Relaxed structures: GeBiSbSe4

In a sheet of GeBiSbSe4, every Sb atom was replaced by Ga or In. Each began in the structure of GeBiSbSe4, and the atoms and the in-plane lattice relaxed within its symmetry.

A sheet of GeBiGaSe4, unstable to distortion according to a learned potential, relaxed in PBE (VASP):
14
Lattice="6.9904 0 0 0 3.9092 0 0 0 23.1983" pbc="T T F"
Se 2.102 0.977 6.322
Se 5.778 2.932 6.595
Ga 0.025 0.977 7.723
Bi 3.265 2.932 8.002
Se 0.64 2.932 9.592
Se 4.204 0.977 10.168
Ge 1.851 0.977 11.338
Ge 5.139 2.932 11.86
Se 2.786 2.932 13.031
Se 6.351 0.977 13.606
Bi 3.725 0.977 15.196
Ga 6.965 2.932 15.475
Se 1.212 0.977 16.604
Se 4.889 2.932 16.877

A sheet of GeBiInSe4, relaxed in PBE (VASP):
14
Lattice="7.1175 0 0 0 4.0567 0 0 0 23.3821" pbc="T T F"
Se 1.75 1.014 6.619
Se 5.438 3.043 6.723
Bi 3.005 3.043 8.115
In 6.563 1.014 8.184
Se 0.453 3.043 9.99
Se 4.296 1.014 10.142
Ge 5.374 3.043 11.577
Ge 1.744 1.014 11.805
Se 2.822 3.043 13.24
Se 6.665 1.014 13.392
In 0.554 3.043 15.199
Bi 4.113 1.014 15.267
Se 1.679 1.014 16.659
Se 5.367 3.043 16.763

A sheet of GeBiGaSe4, held on the lattice of GeBiSbSe4, relaxed in PBE (VASP):
14
Lattice="7.1841 0 0 0 4.0899 0 0 0 23.1913" pbc="T T F"
Se 2.148 1.022 6.433
Se 5.961 3.067 6.761
Ga 0.026 1.022 7.696
Bi 3.285 3.067 8.118
Se 0.785 3.067 9.696
Se 4.279 1.022 10.136
Ge 1.955 1.022 11.296
Ge 5.229 3.067 11.895
Se 2.905 3.067 13.055
Se 6.399 1.022 13.495
Bi 3.899 1.022 15.073
Ga 7.159 3.067 15.495
Se 1.223 1.022 16.43
Se 5.037 3.067 16.758
